Trigonal Co4AgPdSn2 from first principles

This crystal was derived from Ni4AgCuSn2 (R3m; itself made from Ni3Sn by substitution) by replacing Cu by Pd, then replacing Ni by Co.

VASP relaxed the cell in PBEsol, with PBE PAW potentials (Co, Pd, Ag, Sn_d), a 450 eV cutoff, Gaussian smearing of 0.1 eV. A copy was also relaxed with the machine-learned potential PET-OMat-S.

Computing times, on virtual CPUs of a shared Intel Xeon server
Method | k-points | One run
PBEsol (VASP) | 9×9×9 | 3.3 min on 4 CPUs
PET-OMat-S | n/a | under 1 s on 1 CPU
One run is the wall time to compute the 8-atom cell from scratch, at fixed geometry with those k-points, plus any analysis of its bands, orbitals and charges, which differs between methods.

A machine-learned potential finds that this structure, once disturbed, distorts and gains at least 62 meV per atom. The density of states is a broadened average over interpolated bands, and can be 20% or more from the value at the Fermi level itself. The spins were started parallel, and another order may lie lower.

The crystal is trigonal (R3m). Its primitive cell in extended XYZ format, in Å:
8
Lattice="2.1652 3.7503 0 -2.1652 3.7503 0 0 -2.5002 6.9825" pbc="T T T"
Co 0 5 1.772
Co 0 0 2.723
Co 0 0 5.152
Co 0 2.5 6.098
Pd 0 2.5 0.757
Ag 0 5 4.431
Sn 0 0 0.112
Sn 0 2.5 3.393

At 0 K, PET-OMat-S finds it unstable, with imaginary vibration at the zone centre (down to 54i cm⁻¹). In PBEsol it is unstable against its elements.

Method | Formation energy (eV/atom) | Spin moment per atom (μB) | Volume per atom (Å³) | Density of states at E_F (states/eV per atom)
PBEsol | 0.158 | 0.68 | 14.17 | 1.34
PET-OMat-S | 0.179 | n/a | 14.95 | n/a

It has no band gap in PBEsol, and the states at the Fermi level are mainly Co d.